Relaxed structures: HfZr4Ag

One point defect at a time was put into HfZr4Ag: Zr vacancy (next to 4 Ag and 8 Zr); Hf vacancy; C interstitial. The perfect cell has 24 atoms. Its lattice was held, and the atoms relaxed.

HfZr4Ag (P4/mmm), relaxed in r2SCAN+rVV10+SOC:
{"group": "P4/mmm", "cell": {"a": 3.179, "c": 12.938}, "sites": [["Ag", "1d", 0.5, 0.5, 0.5], ["Hf", "1a", 0, 0, 0], ["Zr", "2g", 0, 0, 0.3449], ["Zr", "2h", 0.5, 0.5, 0.1724]]}

A neutral Zr vacancy (next to 4 Ag and 8 Zr) in HfZr4Ag (P4/mmm), 24-atom cell, relaxed in r2SCAN:
{"group": "I4mm", "cell": {"a": 6.385, "c": 25.975}, "sites": [["Ag", "8c", 0.2362, 0.2362, 0.2462], ["Hf", "2a", 0, 0, 0.0012], ["Hf", "2a", 0, 0, 0.5018], ["Hf", "4b", 0, 0.5, 0.0019], ["Zr", "2a", 0, 0, 0.3287], ["Zr", "2a", 0, 0, 0.6737], ["Zr", "2a", 0, 0, 0.824], ["Zr", "4b", 0, 0.5, 0.1734], ["Zr", "4b", 0, 0.5, 0.3264], ["Zr", "8c", 0.2488, 0.2488, 0.9139], ["Zr", "8c", 0.2493, 0.2493, 0.5886]]}

A neutral Zr vacancy (next to 4 Ag and 8 Zr) in HfZr4Ag (P4/mmm), 24-atom cell, relaxed in PBEsol:
{"group": "I4mm", "cell": {"a": 6.257, "c": 25.912}, "sites": [["Ag", "8c", 0.2372, 0.2372, 0.2466], ["Hf", "2a", 0, 0, 0.0021], ["Hf", "2a", 0, 0, 0.501], ["Hf", "4b", 0, 0.5, 0.0015], ["Zr", "2a", 0, 0, 0.3291], ["Zr", "2a", 0, 0, 0.6734], ["Zr", "2a", 0, 0, 0.8241], ["Zr", "4b", 0, 0.5, 0.1726], ["Zr", "4b", 0, 0.5, 0.3269], ["Zr", "8c", 0.2481, 0.2481, 0.9144], ["Zr", "8c", 0.2489, 0.2489, 0.0881]]}

A neutral Zr vacancy (next to 4 Ag and 8 Zr) in HfZr4Ag (P4/mmm), 24-atom cell, relaxed in r2SCAN+rVV10+SOC:
{"group": "I4mm", "cell": {"a": 6.357, "c": 25.875}, "sites": [["Ag", "8c", 0.2352, 0.2352, 0.2461], ["Hf", "2a", 0, 0, 0.0014], ["Hf", "2a", 0, 0, 0.5018], ["Hf", "4b", 0, 0.5, 0.002], ["Zr", "2a", 0, 0, 0.3287], ["Zr", "2a", 0, 0, 0.6741], ["Zr", "2a", 0, 0, 0.8235], ["Zr", "4b", 0, 0.5, 0.1736], ["Zr", "4b", 0, 0.5, 0.3262], ["Zr", "8c", 0.2486, 0.2486, 0.9141], ["Zr", "8c", 0.2497, 0.2497, 0.5886]]}

A neutral Hf vacancy in HfZr4Ag (P4/mmm), 24-atom cell, relaxed in r2SCAN:
{"group": "I4/mmm", "cell": {"a": 6.385, "c": 25.975}, "sites": [["Ag", "8f", 0.25, 0.25, 0.25], ["Hf", "2b", 0, 0, 0.5], ["Hf", "4c", 0, 0.5, 0], ["Zr", "4e", 0, 0, 0.1722], ["Zr", "4e", 0, 0, 0.3301], ["Zr", "8g", 0, 0.5, 0.1705], ["Zr", "16m", 0.2483, 0.2483, 0.0853]]}

A neutral Hf vacancy in HfZr4Ag (P4/mmm), 24-atom cell, relaxed in PBEsol:
{"group": "I4/mmm", "cell": {"a": 6.257, "c": 25.912}, "sites": [["Ag", "8f", 0.25, 0.25, 0.25], ["Hf", "2b", 0, 0, 0.5], ["Hf", "4c", 0, 0.5, 0], ["Zr", "4e", 0, 0, 0.1717], ["Zr", "4e", 0, 0, 0.3303], ["Zr", "8g", 0, 0.5, 0.1703], ["Zr", "16m", 0.2479, 0.2479, 0.0844]]}

A neutral Hf vacancy in HfZr4Ag (P4/mmm), 24-atom cell, relaxed in r2SCAN+rVV10+SOC:
{"group": "I4/mmm", "cell": {"a": 6.357, "c": 25.875}, "sites": [["Ag", "8f", 0.25, 0.25, 0.25], ["Hf", "2b", 0, 0, 0.5], ["Hf", "4c", 0, 0.5, 0], ["Zr", "4e", 0, 0, 0.1723], ["Zr", "4e", 0, 0, 0.33], ["Zr", "8g", 0, 0.5, 0.1708], ["Zr", "16m", 0.2479, 0.2479, 0.0851]]}

A neutral C interstitial in HfZr4Ag (P4/mmm), 24-atom cell, relaxed in r2SCAN:
{"group": "I4/mmm", "cell": {"a": 6.385, "c": 25.975}, "sites": [["Ag", "4d", 0, 0.5, 0.25], ["Ag", "4e", 0, 0, 0.2512], ["C", "2b", 0, 0, 0.5], ["Hf", "8h", 0.2495, 0.2495, 0], ["Zr", "4e", 0, 0, 0.0856], ["Zr", "4e", 0, 0, 0.4113], ["Zr", "8g", 0, 0.5, 0.0899], ["Zr", "16m", 0.249, 0.249, 0.1733]]}

A neutral C interstitial in HfZr4Ag (P4/mmm), 24-atom cell, relaxed in PBEsol:
{"group": "I4/mmm", "cell": {"a": 6.257, "c": 25.912}, "sites": [["Ag", "4d", 0, 0.5, 0.25], ["Ag", "4e", 0, 0, 0.2509], ["C", "2b", 0, 0, 0.5], ["Hf", "8h", 0.2475, 0.2475, 0], ["Zr", "4e", 0, 0, 0.0855], ["Zr", "4e", 0, 0, 0.4122], ["Zr", "8g", 0, 0.5, 0.0891], ["Zr", "16m", 0.2494, 0.2494, 0.1731]]}

A neutral C interstitial in HfZr4Ag (P4/mmm), 24-atom cell, relaxed in r2SCAN+rVV10+SOC:
{"group": "I4/mmm", "cell": {"a": 6.357, "c": 25.875}, "sites": [["Ag", "4d", 0, 0.5, 0.25], ["Ag", "4e", 0, 0, 0.2514], ["C", "2b", 0, 0, 0.5], ["Hf", "8h", 0.2492, 0.2492, 0], ["Zr", "4e", 0, 0, 0.0855], ["Zr", "4e", 0, 0, 0.4112], ["Zr", "8g", 0, 0.5, 0.0898], ["Zr", "16m", 0.2488, 0.2488, 0.1734]]}
